Crystal record: Mo2Sn2S5Te3 (P3m1)

This crystal was built from W2Sn2S5Te3 (P3m1; itself made from WS2 by substitution) by replacing W by Mo.

VASP relaxed the cell in rev-vdW-DF2, with PBE PAW potentials (S, Mo_sv, Sn_d, Te), a 450 eV cutoff, Gaussian smearing of 0.1 eV.

Computing times, on virtual CPUs of a shared Intel Xeon server
Method | k-points | One run
rev-vdW-DF2 (VASP) | 10×10×1 | not given
r2SCAN (GPAW) | 10×10×1 | 13 min on 6 CPUs
One run is the wall time to compute the 12-atom cell from scratch, at fixed geometry with those k-points, plus any analysis of its bands, orbitals and charges, which differs between methods.

A machine-learned potential finds that this structure, once disturbed, distorts and gains at least 21 meV per atom. The formation energy's elemental references include the S8 molecule. The density of states is a broadened average over interpolated bands, and can be 20% or more from the value at the Fermi level itself.

data_Mo2Sn2S5Te3
_symmetry_space_group_name_H-M 'P3m1'
_symmetry_Int_Tables_number 156
_cell_length_a 3.388
_cell_length_b 3.388
_cell_length_c 27.376
_cell_angle_alpha 90
_cell_angle_beta 90
_cell_angle_gamma 120
loop_
_atom_site_label
_atom_site_fract_x
_atom_site_fract_y
_atom_site_fract_z
S1 0.3333 0.6667 0.3117
S2 0.6667 0.3333 0.0867
S3 0.6667 0.3333 0.2077
S4 0.6667 0.3333 0.5509
S5 0.6667 0.3333 0.6605
Sn1 0.3333 0.6667 0.1476
Sn2 0.6667 0.3333 0.8775
Te1 0.3333 0.6667 0.4344
Te2 0.3333 0.6667 0.7797
Te3 0.3333 0.6667 0.9729
Mo1 0.6667 0.3333 0.3649
Mo2 0.3333 0.6667 0.6056

Property | rev-vdW-DF2
Formation energy (eV/atom) | −0.377
Volume per atom (Å³) | 22.68
Density of states within 0.4 eV of E_F (states/eV per atom) | 0.29

It has no band gap in rev-vdW-DF2.